Computed properties of Li2Ag (R3m)

The starting structure is that of Li (R-3m), with 1/3 of the Li replaced by Ag in one ordered arrangement.

Method
PBE: plane-wave DFT (GPAW), gave the structure
MACE-MPA-0: machine-learned potential, relaxed for itself

Computing times, on virtual CPUs of a shared server
Method | k-points | One run
PBE (GPAW) | 13×13×13 | 4.3 min on 2 CPUs
MACE-MPA-0 | n/a | under 1 s on 1 CPU
One run is the wall time to compute the 3-atom cell from scratch, at fixed geometry with those k-points, plus any analysis of its bands, orbitals and charges, which differs between methods.

The density of states is a broadened average over interpolated bands, and can be 20% or more from the value at the Fermi level itself. The Fermi velocity is from interpolated bands, which at times puts it 10 to 20% too low.

Structure
The crystal is trigonal (R3m). Its primitive cell in extended XYZ format, in Å:
3
Lattice="-2.9638 0 0 1.4819 -2.5667 0 1.4819 0.8556 6.9408" pbc="T T T"
Li 0 0 4.527
Li 0 0 0.101
Ag 0 -1.711 2.313

Properties
Property | Method and value
Formation energy (eV/atom) | PBE gives −0.105, MACE-MPA-0 gives −0.115
Volume per atom (Å³) | PBE gives 17.60, MACE-MPA-0 gives 17.81
Bulk modulus (GPa) | MACE-MPA-0 gives 30
Density of states at E_F (states/eV per atom) | PBE gives 0.37
Shear modulus (GPa) | MACE-MPA-0 gives 9
Debye temperature from elasticity (K) | MACE-MPA-0 gives 196
Highest phonon at Γ (cm⁻¹) | MACE-MPA-0 gives 323
Mean Fermi velocity (10⁵ m/s) | PBE gives 8.8

It has no band gap in PBE.

Stability
At 0 K, local-orbital PBE in the program SIESTA finds no imaginary vibration at the zone centre.